Orthorhombic Ni2Cu9Ga2Sb from first principles

The starting structure is that of Cu11Sb3 (Amm2), with the Cu on one of its sites replaced by Ni, and the Sb on one of its sites replaced by Ga.

VASP relaxed the atoms and the lattice in PBE, with PBE PAW potentials (Ni_pv, Cu, Ga_d, Sb), a 520 eV cutoff, Gaussian smearing of 0.1 eV and 6×6×6 k-points along the computed cell's own vectors. The spins are collinear and spin–orbit coupling is left out, so no moment has an orbital part. An atom's moment is the part within a sphere round it, so the atoms' moments needn't add up to the cell's.

Computing times, on virtual CPUs of a shared server
Method | k-points | Work | Runs | Total CPU time
PBE (VASP) | 6×6×6 | 1 cell of 14 atoms, relaxed | 6 | 11 h
A total includes any relaxation, mostly from another method's geometry, and further runs for band edges, spin states, other properties or references, whose cells and meshes can differ.

The PBE formation energy is against the pure elements, each relaxed by the same method, and has no fitted corrections. In a test on known compounds, such values lay typically 0.05 eV per atom from measured enthalpies, and over 0.18 in one case of ten. It doesn't show whether the crystal is stable against other compounds.

The crystal is orthorhombic (Amm2). Its 14-atom cell in JSON:
{"lattice_angstrom": [[-4.2436, 0.0, 0.0], [0.0, 0.0, -4.6167], [0.0, -9.2376, -2.3084]], "species": ["Ni", "Ni", "Cu", "Cu", "Cu", "Cu", "Cu", "Cu", "Cu", "Cu", "Cu", "Ga", "Ga", "Sb"], "fractional": [[0.5, 0.0141, 0.2901], [0.5, 0.3042, 0.7099], [0.0, 0.8149, 0.0], [0.0, 0.276, 0.1554], [0.0, 0.4314, 0.8446], [0.0, 0.1248, 0.4288], [0.0, 0.5536, 0.5712], [0.5, 0.5847, 0.1577], [0.5, 0.7424, 0.8423], [0.5, 0.445, 0.4343], [0.5, 0.8793, 0.5657], [0.0, 0.7033, 0.2953], [0.0, 0.9986, 0.7047], [0.5, 0.1678, 0.0]]}

Spin moments in μB, in the same order of atoms:
PBE: 0.00 0.00 0.00 0.00 0.00 0.00 0.00 0.00 0.00 0.00 0.00 0.00 0.00 0.00

Net spin moment of the 14-atom cell: PBE gives 0.00 μB
Formation energy: PBE gives −0.050 eV/atom
Volume: PBE gives 12.93 Å³ per atom

In PBE the state given has no atom with a moment of 0.1 μB or more, and no gap or one of under 0.1 eV. Its spins started with sizes of 1.5 μB on Ni. The crystal was first relaxed from a start with parallel spins, and two other patterns of signs were then tried at that geometry. Both ended with much the same moments as the first. An order that wasn't tried may lie lower. The relaxation kept the symmetry of the atoms and their starting spins. Any distortions of under 0.02 Å were then averaged out.